Relaxed structures: RuNiCuAl2

Films of RuNiCuAl2 with (100) faces were cut to different thicknesses. Each has the bulk's composition, and bare surfaces. The in-plane lattice was held at the bulk's, and all atoms relaxed.

The (100) surface of RuNiCuAl2 (I4mm), 4.4 Å film, relaxed in r2SCAN:
15
Lattice="14.1529 0 0 0 2.9597 0 0 0 15.9545" pbc="T T F"
Ni 1.439 1.48 6.493
Cu 9.923 1.48 6.487
Al 4.013 1.48 6.572
Ru 12.771 1.48 6.607
Al 7.228 1.48 6.659
Al 0.151 0 7.977
Cu 2.668 0 7.977
Ru 5.599 0 7.977
Ni 8.624 0 7.977
Al 11.283 0 7.977
Al 7.228 1.48 9.296
Ru 12.771 1.48 9.348
Al 4.013 1.48 9.382
Ni 1.439 1.48 9.462
Cu 9.923 1.48 9.468

The (100) surface of RuNiCuAl2 (I4mm), 4.4 Å film, relaxed in PBEsol:
15
Lattice="14.1163 0 0 0 2.9545 0 0 0 15.9545" pbc="T T F"
Cu 9.858 1.477 6.447
Ni 1.46 1.477 6.474
Al 4.022 1.477 6.552
Al 7.204 1.477 6.644
Ru 12.735 1.477 6.695
Al 0.237 0 7.977
Cu 2.699 0 7.977
Ru 5.587 0 7.977
Ni 8.589 0 7.977
Al 11.146 0 7.977
Al 7.204 1.477 9.31
Ru 12.735 1.477 9.26
Al 4.022 1.477 9.402
Ni 1.46 1.477 9.48
Cu 9.858 1.477 9.508

The (100) surface of RuNiCuAl2 (I4mm), 5.9 Å film, relaxed in r2SCAN:
20
Lattice="14.1529 0 0 0 2.9597 0 0 0 17.4318" pbc="T T F"
Al 7.13 1.48 6.477
Cu 10.076 1.48 6.511
Al 3.877 1.48 6.62
Ru 12.916 1.48 6.657
Ni 1.384 1.48 6.766
Ru 5.572 0 7.715
Ni 8.525 0 7.674
Al 11.428 0 7.989
Al 0.073 0 8.216
Cu 2.706 0 8.205
Al 7.149 1.48 9.215
Cu 9.783 1.48 9.227
Al 4.351 1.48 9.443
Ru 12.649 1.48 9.717
Ni 1.448 1.48 9.758
Ni 8.461 0 10.666
Ru 5.84 0 10.774
Al 10.953 0 10.812
Cu 3 0 10.921
Al 0.054 0 10.955

The (100) surface of RuNiCuAl2 (I4mm), 5.9 Å film, relaxed in PBEsol:
20
Lattice="14.1163 0 0 0 2.9545 0 0 0 17.4318" pbc="T T F"
Al 7.121 1.477 6.47
Cu 10.058 1.477 6.501
Al 3.864 1.477 6.602
Ru 12.881 1.477 6.676
Ni 1.371 1.477 6.751
Ru 5.557 0 7.715
Ni 8.517 0 7.675
Al 11.376 0 7.996
Al 0.086 0 8.219
Cu 2.692 0 8.19
Al 7.144 1.477 9.212
Cu 9.751 1.477 9.242
Al 4.318 1.477 9.436
Ru 12.615 1.477 9.717
Ni 1.459 1.477 9.756
Ni 8.43 0 10.681
Ru 5.823 0 10.755
Al 10.922 0 10.83
Cu 3 0 10.931
Al 0.063 0 10.962

The (100) surface of RuNiCuAl2 (I4mm), 7.4 Å film, relaxed in r2SCAN:
25
Lattice="14.1529 0 0 0 2.9597 0 0 0 18.9091" pbc="T T F"
Ru 12.748 1.48 6.52
Al 3.999 1.48 6.63
Cu 9.884 1.48 6.557
Ni 1.486 1.48 6.666
Al 7.259 1.48 6.704
Al 0.035 0 7.932
Ru 5.638 0 7.859
Al 11.328 0 7.926
Ni 8.563 0 8.04
Cu 2.75 0 8.138
Ni 1.303 1.48 9.455
Al 4.293 1.48 9.455
Al 7.119 1.48 9.455
Cu 9.949 1.48 9.455
Ru 12.716 1.48 9.455
Cu 2.75 0 10.771
Ni 8.563 0 10.869
Al 0.035 0 10.977
Al 11.328 0 10.983
Ru 5.638 0 11.051
Ni 1.486 1.48 12.243
Al 7.259 1.48 12.205
Al 3.999 1.48 12.279
Cu 9.884 1.48 12.352
Ru 12.748 1.48 12.389

The (100) surface of RuNiCuAl2 (I4mm), 7.4 Å film, relaxed in PBEsol:
25
Lattice="14.1163 0 0 0 2.9545 0 0 0 18.9091" pbc="T T F"
Cu 9.857 1.477 6.53
Ru 12.706 1.477 6.549
Al 3.991 1.477 6.622
Ni 1.489 1.477 6.673
Al 7.245 1.477 6.681
Al 0.046 0 7.936
Ru 5.631 0 7.858
Al 11.264 0 7.929
Ni 8.547 0 8.026
Cu 2.751 0 8.147
Ni 1.299 1.477 9.455
Al 4.294 1.477 9.455
Al 7.115 1.477 9.455
Cu 9.905 1.477 9.455
Ru 12.672 1.477 9.455
Cu 2.751 0 10.762
Ni 8.547 0 10.883
Al 0.046 0 10.973
Al 11.264 0 10.98
Ru 5.631 0 11.051
Ni 1.489 1.477 12.236
Al 7.245 1.477 12.228
Al 3.991 1.477 12.287
Cu 9.857 1.477 12.38
Ru 12.706 1.477 12.36

The (100) surface of RuNiCuAl2 (I4mm), 8.9 Å film, relaxed in r2SCAN:
30
Lattice="14.1529 0 0 0 2.9597 0 0 0 20.3864" pbc="T T F"
Al 3.914 1.48 6.61
Al 7.247 1.48 6.646
Cu 9.937 1.48 6.594
Ru 12.856 1.48 6.574
Ni 1.41 1.48 6.684
Ru 5.593 0 7.772
Ni 8.563 0 7.985
Al 11.397 0 7.958
Al 0.087 0 8.084
Cu 2.682 0 8.15
Al 4.233 1.48 9.417
Al 7.085 1.48 9.352
Cu 9.948 1.48 9.443
Ru 12.737 1.48 9.538
Ni 1.38 1.48 9.655
Ni 8.456 0 10.731
Ru 5.66 0 10.848
Cu 2.871 0 10.944
Al 0.008 0 11.035
Al 11.31 0 10.969
Cu 9.758 1.48 12.236
Al 7.163 1.48 12.302
Ni 1.487 1.48 12.401
Al 4.321 1.48 12.428
Ru 12.67 1.48 12.614
Al 0.17 0 13.74
Ni 8.487 0 13.702
Cu 2.861 0 13.792
Ru 5.78 0 13.813
Al 10.991 0 13.776

The (100) surface of RuNiCuAl2 (I4mm), 8.9 Å film, relaxed in PBEsol:
30
Lattice="14.1163 0 0 0 2.9545 0 0 0 20.3864" pbc="T T F"
Al 3.907 1.477 6.599
Al 7.238 1.477 6.642
Cu 9.91 1.477 6.578
Ru 12.814 1.477 6.6
Ni 1.408 1.477 6.671
Ru 5.581 0 7.777
Ni 8.554 0 7.994
Al 11.337 0 7.965
Al 0.099 0 8.081
Cu 2.674 0 8.147
Al 4.221 1.477 9.414
Al 7.072 1.477 9.351
Cu 9.92 1.477 9.459
Ru 12.703 1.477 9.535
Ni 1.374 1.477 9.652
Ni 8.432 0 10.734
Cu 2.862 0 10.927
Ru 5.645 0 10.852
Al 0.014 0 11.035
Al 11.28 0 10.973
Cu 9.733 1.477 12.239
Al 7.157 1.477 12.305
Ni 1.496 1.477 12.392
Al 4.279 1.477 12.421
Ru 12.639 1.477 12.609
Al 0.18 0 13.744
Ni 8.467 0 13.715
Cu 2.852 0 13.809
Ru 5.756 0 13.787
Al 10.965 0 13.788
